Relaxed structures: Ge

In pure Ge, one Ge atom in 48 (site 1 of 2) was replaced by Li, Cd or Pb. All runs used one cell of 48 atoms, in which the atoms and the lattice relaxed.

Li substituting for Ge (site 1 of 2) in Ge (P43212), 1 in 48, relaxed in r2SCAN:
{"group": "C2", "cell": {"a": 14.229, "b": 16.772, "c": 11.042, "beta": 130.08}, "sites": [["Ge", "2a", 0, 0.4589, 0], ["Ge", "2b", 0, 0.2929, 0.5], ["Ge", "2b", 0, 0.7972, 0.5], ["Ge", "4c", 0.0704, 0.1344, 0.8952], ["Ge", "4c", 0.0705, 0.3655, 0.8988], ["Ge", "4c", 0.0735, 0.8349, 0.8418], ["Ge", "4c", 0.0799, 0.5047, 0.4136], ["Ge", "4c", 0.0802, 0.6339, 0.903], ["Ge", "4c", 0.0869, 0.004, 0.4127], ["Ge", "4c", 0.1111, 0.0433, 0.216], ["Ge", "4c", 0.1116, 0.5527, 0.2285], ["Ge", "4c", 0.1166, 0.2002, 0.7311], ["Ge", "4c", 0.1197, 0.7034, 0.7359], ["Ge", "4c", 0.1288, 0.9549, 0.7623], ["Ge", "4c", 0.1323, 0.4501, 0.773], ["Ge", "4c", 0.1392, 0.3036, 0.2731], ["Ge", "4c", 0.1425, 0.8062, 0.2709], ["Ge", "4c", 0.1629, 0.2495, 0.0836], ["Ge", "4c", 0.1692, 0.7522, 0.0841], ["Ge", "4c", 0.1692, 0.3894, 0.5996], ["Ge", "4c", 0.1747, 0.8906, 0.6012], ["Ge", "4c", 0.1783, 0.1164, 0.6029], ["Ge", "4c", 0.1859, 0.6177, 0.6046], ["Ge", "4c", 0.2453, 0.0428, 0.9985], ["Ge", "4c", 0.2487, 0.2107, 0.5024], ["Li", "2a", 0, 0.9288, 0]]}

Li substituting for Ge (site 1 of 2) in Ge (P43212), 1 in 48, relaxed in PBEsol:
{"group": "C2", "cell": {"a": 14.065, "b": 16.625, "c": 10.961, "beta": 129.85}, "sites": [["Ge", "2a", 0, 0.4575, 0], ["Ge", "2b", 0, 0.2947, 0.5], ["Ge", "2b", 0, 0.7975, 0.5], ["Ge", "4c", 0.0666, 0.1337, 0.8974], ["Ge", "4c", 0.0757, 0.6349, 0.9061], ["Ge", "4c", 0.0766, 0.5059, 0.4087], ["Ge", "4c", 0.0773, 0.3659, 0.9021], ["Ge", "4c", 0.0826, 0.8373, 0.8462], ["Ge", "4c", 0.0856, 0.004, 0.4065], ["Ge", "4c", 0.1121, 0.2017, 0.732], ["Ge", "4c", 0.1138, 0.04, 0.2086], ["Ge", "4c", 0.1149, 0.7022, 0.735], ["Ge", "4c", 0.1172, 0.5518, 0.2296], ["Ge", "4c", 0.133, 0.9578, 0.7579], ["Ge", "4c", 0.1332, 0.3026, 0.2722], ["Ge", "4c", 0.1371, 0.8064, 0.2723], ["Ge", "4c", 0.1382, 0.4514, 0.7739], ["Ge", "4c", 0.165, 0.249, 0.088], ["Ge", "4c", 0.171, 0.7544, 0.0887], ["Ge", "4c", 0.1716, 0.1163, 0.6003], ["Ge", "4c", 0.1723, 0.3898, 0.5959], ["Ge", "4c", 0.1777, 0.8893, 0.5964], ["Ge", "4c", 0.1837, 0.6173, 0.6063], ["Ge", "4c", 0.246, 0.045, 0.9966], ["Ge", "4c", 0.248, 0.2091, 0.5023], ["Li", "2a", 0, 0.9185, 0]]}

Li substituting for Ge (site 1 of 2) in Ge (P43212), 1 in 48, relaxed in HSE06:
{"group": "C2", "cell": {"a": 14.08, "b": 16.783, "c": 10.988, "beta": 129.83}, "sites": [["Ge", "2a", 0, 0.4583, 0], ["Ge", "2b", 0, 0.2937, 0.5], ["Ge", "2b", 0, 0.7976, 0.5], ["Ge", "4c", 0.0673, 0.1343, 0.8956], ["Ge", "4c", 0.0743, 0.3653, 0.9005], ["Ge", "4c", 0.0776, 0.8354, 0.8433], ["Ge", "4c", 0.0782, 0.6341, 0.9035], ["Ge", "4c", 0.079, 0.5045, 0.4115], ["Ge", "4c", 0.0868, 0.0039, 0.4109], ["Ge", "4c", 0.1133, 0.201, 0.7309], ["Ge", "4c", 0.1142, 0.5523, 0.2278], ["Ge", "4c", 0.1151, 0.0429, 0.2159], ["Ge", "4c", 0.1174, 0.7024, 0.7341], ["Ge", "4c", 0.1313, 0.9558, 0.762], ["Ge", "4c", 0.136, 0.4506, 0.7739], ["Ge", "4c", 0.1364, 0.3031, 0.2732], ["Ge", "4c", 0.1399, 0.8058, 0.2704], ["Ge", "4c", 0.1631, 0.249, 0.0846], ["Ge", "4c", 0.1698, 0.7523, 0.0845], ["Ge", "4c", 0.1713, 0.3897, 0.5982], ["Ge", "4c", 0.1745, 0.1161, 0.602], ["Ge", "4c", 0.1766, 0.8904, 0.5993], ["Ge", "4c", 0.1819, 0.6178, 0.6008], ["Ge", "4c", 0.2449, 0.0434, 0.9981], ["Ge", "4c", 0.2481, 0.2104, 0.5031], ["Li", "2a", 0, 0.9297, 0]]}

Cd substituting for Ge (site 1 of 2) in Ge (P43212), 1 in 48, relaxed in r2SCAN:
{"group": "C2", "cell": {"a": 14.196, "b": 16.912, "c": 11.004, "beta": 129.73}, "sites": [["Cd", "2a", 0, 0.0428, 0], ["Ge", "2a", 0, 0.542, 0], ["Ge", "2b", 0, 0.2065, 0.5], ["Ge", "2b", 0, 0.7071, 0.5], ["Ge", "4c", 0.0708, 0.1132, 0.3989], ["Ge", "4c", 0.0716, 0.6144, 0.3978], ["Ge", "4c", 0.0752, 0.3845, 0.3961], ["Ge", "4c", 0.0798, 0.8836, 0.4025], ["Ge", "4c", 0.0817, 0.7504, 0.9152], ["Ge", "4c", 0.0833, 0.2504, 0.9163], ["Ge", "4c", 0.1111, 0.2992, 0.729], ["Ge", "4c", 0.1113, 0.8006, 0.7294], ["Ge", "4c", 0.118, 0.4486, 0.2283], ["Ge", "4c", 0.1259, 0.9466, 0.2397], ["Ge", "4c", 0.1303, 0.2004, 0.2742], ["Ge", "4c", 0.1322, 0.699, 0.2697], ["Ge", "4c", 0.1377, 0.5517, 0.7671], ["Ge", "4c", 0.1387, 0.0508, 0.7735], ["Ge", "4c", 0.1633, 0.4987, 0.5792], ["Ge", "4c", 0.1675, 0.9989, 0.5865], ["Ge", "4c", 0.172, 0.6351, 0.0996], ["Ge", "4c", 0.1804, 0.3662, 0.1001], ["Ge", "4c", 0.1814, 0.8626, 0.1079], ["Ge", "4c", 0.1859, 0.1448, 0.1211], ["Ge", "4c", 0.2478, 0.9584, 0.0034], ["Ge", "4c", 0.2493, 0.2926, 0.5019]]}

Cd substituting for Ge (site 1 of 2) in Ge (P43212), 1 in 48, relaxed in PBEsol:
{"group": "C2", "cell": {"a": 13.928, "b": 16.803, "c": 10.916, "beta": 129.32}, "sites": [["Cd", "2a", 0, 0.0479, 0], ["Ge", "2a", 0, 0.5438, 0], ["Ge", "2b", 0, 0.2044, 0.5], ["Ge", "2b", 0, 0.7037, 0.5], ["Ge", "4c", 0.0709, 0.3845, 0.3996], ["Ge", "4c", 0.075, 0.8817, 0.4083], ["Ge", "4c", 0.0784, 0.113, 0.4018], ["Ge", "4c", 0.0793, 0.7511, 0.9109], ["Ge", "4c", 0.0799, 0.2515, 0.9093], ["Ge", "4c", 0.0799, 0.6138, 0.4012], ["Ge", "4c", 0.1125, 0.4498, 0.2289], ["Ge", "4c", 0.1137, 0.9489, 0.2385], ["Ge", "4c", 0.1178, 0.2985, 0.7282], ["Ge", "4c", 0.1197, 0.7975, 0.7307], ["Ge", "4c", 0.131, 0.549, 0.7656], ["Ge", "4c", 0.1331, 0.0503, 0.7749], ["Ge", "4c", 0.1362, 0.2008, 0.2726], ["Ge", "4c", 0.1379, 0.7004, 0.2693], ["Ge", "4c", 0.169, 0.9983, 0.5919], ["Ge", "4c", 0.1696, 0.4986, 0.5859], ["Ge", "4c", 0.1717, 0.8636, 0.1056], ["Ge", "4c", 0.1727, 0.3668, 0.0959], ["Ge", "4c", 0.176, 0.6352, 0.0962], ["Ge", "4c", 0.1941, 0.1467, 0.1166], ["Ge", "4c", 0.2467, 0.9565, 0.0037], ["Ge", "4c", 0.2489, 0.2938, 0.5008]]}

Cd substituting for Ge (site 1 of 2) in Ge (P43212), 1 in 48, relaxed in HSE06:
{"group": "C2", "cell": {"a": 14.026, "b": 16.953, "c": 10.936, "beta": 129.35}, "sites": [["Cd", "2a", 0, 0.0427, 0], ["Ge", "2a", 0, 0.5422, 0], ["Ge", "2b", 0, 0.2052, 0.5], ["Ge", "2b", 0, 0.7068, 0.5], ["Ge", "4c", 0.0731, 0.3847, 0.3983], ["Ge", "4c", 0.0739, 0.6145, 0.3977], ["Ge", "4c", 0.0746, 0.1128, 0.3998], ["Ge", "4c", 0.0775, 0.8836, 0.4035], ["Ge", "4c", 0.0806, 0.2516, 0.9136], ["Ge", "4c", 0.0822, 0.7504, 0.9151], ["Ge", "4c", 0.1132, 0.2979, 0.7278], ["Ge", "4c", 0.1147, 0.8, 0.7289], ["Ge", "4c", 0.1153, 0.449, 0.2286], ["Ge", "4c", 0.1241, 0.9464, 0.2398], ["Ge", "4c", 0.1344, 0.6998, 0.2687], ["Ge", "4c", 0.1351, 0.202, 0.2767], ["Ge", "4c", 0.1362, 0.0502, 0.7747], ["Ge", "4c", 0.1367, 0.5512, 0.7694], ["Ge", "4c", 0.1637, 0.4995, 0.5799], ["Ge", "4c", 0.1678, 0.9989, 0.5872], ["Ge", "4c", 0.174, 0.6348, 0.0977], ["Ge", "4c", 0.1764, 0.3662, 0.0985], ["Ge", "4c", 0.1794, 0.8619, 0.1077], ["Ge", "4c", 0.1853, 0.1455, 0.1176], ["Ge", "4c", 0.248, 0.9575, 0.0033], ["Ge", "4c", 0.2499, 0.2933, 0.5038]]}

Pb substituting for Ge (site 1 of 2) in Ge (P43212), 1 in 48, relaxed in r2SCAN:
{"group": "C2", "cell": {"a": 14.277, "b": 16.923, "c": 11.016, "beta": 129.96}, "sites": [["Ge", "2a", 0, 0.5424, 0], ["Ge", "2b", 0, 0.2066, 0.5], ["Ge", "2b", 0, 0.7069, 0.5], ["Ge", "4c", 0.0691, 0.1137, 0.396], ["Ge", "4c", 0.0711, 0.6144, 0.3981], ["Ge", "4c", 0.0759, 0.3851, 0.396], ["Ge", "4c", 0.0812, 0.8823, 0.4072], ["Ge", "4c", 0.0821, 0.7505, 0.9154], ["Ge", "4c", 0.0829, 0.2519, 0.9164], ["Ge", "4c", 0.1101, 0.3, 0.7287], ["Ge", "4c", 0.1108, 0.8007, 0.729], ["Ge", "4c", 0.1187, 0.449, 0.229], ["Ge", "4c", 0.1272, 0.9423, 0.2442], ["Ge", "4c", 0.1305, 0.1998, 0.27], ["Ge", "4c", 0.1316, 0.6993, 0.2708], ["Ge", "4c", 0.1362, 0.5511, 0.7676], ["Ge", "4c", 0.14, 0.0515, 0.7723], ["Ge", "4c", 0.1648, 0.4993, 0.5814], ["Ge", "4c", 0.1678, 0.9999, 0.5856], ["Ge", "4c", 0.1715, 0.6355, 0.1011], ["Ge", "4c", 0.1812, 0.3665, 0.1015], ["Ge", "4c", 0.1827, 0.8632, 0.1063], ["Ge", "4c", 0.187, 0.1437, 0.1143], ["Ge", "4c", 0.2475, 0.2917, 0.4981], ["Ge", "4c", 0.2491, 0.9587, 0.0016], ["Pb", "2a", 0, 0.0438, 0]]}

Pb substituting for Ge (site 1 of 2) in Ge (P43212), 1 in 48, relaxed in PBEsol:
{"group": "C2", "cell": {"a": 14.09, "b": 16.844, "c": 10.922, "beta": 129.72}, "sites": [["Ge", "2a", 0, 0.544, 0], ["Ge", "2b", 0, 0.2046, 0.5], ["Ge", "2b", 0, 0.7047, 0.5], ["Ge", "4c", 0.0717, 0.3848, 0.3987], ["Ge", "4c", 0.0753, 0.1138, 0.398], ["Ge", "4c", 0.0773, 0.8813, 0.4111], ["Ge", "4c", 0.0776, 0.6145, 0.4005], ["Ge", "4c", 0.0803, 0.7506, 0.9117], ["Ge", "4c", 0.0805, 0.2522, 0.9124], ["Ge", "4c", 0.1138, 0.4499, 0.2298], ["Ge", "4c", 0.1157, 0.2987, 0.7292], ["Ge", "4c", 0.117, 0.799, 0.7296], ["Ge", "4c", 0.1212, 0.9434, 0.2445], ["Ge", "4c", 0.1303, 0.5491, 0.7666], ["Ge", "4c", 0.1347, 0.0505, 0.7716], ["Ge", "4c", 0.1354, 0.2009, 0.2699], ["Ge", "4c", 0.1361, 0.7004, 0.2698], ["Ge", "4c", 0.1675, 0.4993, 0.5857], ["Ge", "4c", 0.1698, 0.9999, 0.5891], ["Ge", "4c", 0.175, 0.3671, 0.0991], ["Ge", "4c", 0.1753, 0.6351, 0.0986], ["Ge", "4c", 0.1762, 0.8637, 0.1042], ["Ge", "4c", 0.1938, 0.1449, 0.1139], ["Ge", "4c", 0.2473, 0.2936, 0.4989], ["Ge", "4c", 0.2482, 0.9569, 0.0011], ["Pb", "2a", 0, 0.0475, 0]]}

Pb substituting for Ge (site 1 of 2) in Ge (P43212), 1 in 48, relaxed in HSE06:
{"group": "C2", "cell": {"a": 14.124, "b": 16.912, "c": 10.966, "beta": 129.69}, "sites": [["Ge", "2a", 0, 0.5428, 0], ["Ge", "2b", 0, 0.2061, 0.5], ["Ge", "2b", 0, 0.7062, 0.5], ["Ge", "4c", 0.0727, 0.1136, 0.3973], ["Ge", "4c", 0.0738, 0.3851, 0.3976], ["Ge", "4c", 0.075, 0.6142, 0.3996], ["Ge", "4c", 0.0786, 0.8824, 0.4084], ["Ge", "4c", 0.0817, 0.7504, 0.9143], ["Ge", "4c", 0.0822, 0.2519, 0.9152], ["Ge", "4c", 0.1129, 0.2994, 0.7284], ["Ge", "4c", 0.1138, 0.7998, 0.7287], ["Ge", "4c", 0.1157, 0.4497, 0.229], ["Ge", "4c", 0.1232, 0.9431, 0.243], ["Ge", "4c", 0.1332, 0.5502, 0.7679], ["Ge", "4c", 0.1339, 0.2004, 0.2705], ["Ge", "4c", 0.1346, 0.7, 0.2709], ["Ge", "4c", 0.1372, 0.051, 0.7725], ["Ge", "4c", 0.1657, 0.4993, 0.5829], ["Ge", "4c", 0.1682, 0.9999, 0.5863], ["Ge", "4c", 0.1737, 0.6356, 0.0997], ["Ge", "4c", 0.1777, 0.3663, 0.1005], ["Ge", "4c", 0.1789, 0.8632, 0.1048], ["Ge", "4c", 0.1899, 0.144, 0.1131], ["Ge", "4c", 0.2479, 0.2923, 0.4986], ["Ge", "4c", 0.2489, 0.9581, 0.0014], ["Pb", "2a", 0, 0.045, 0]]}
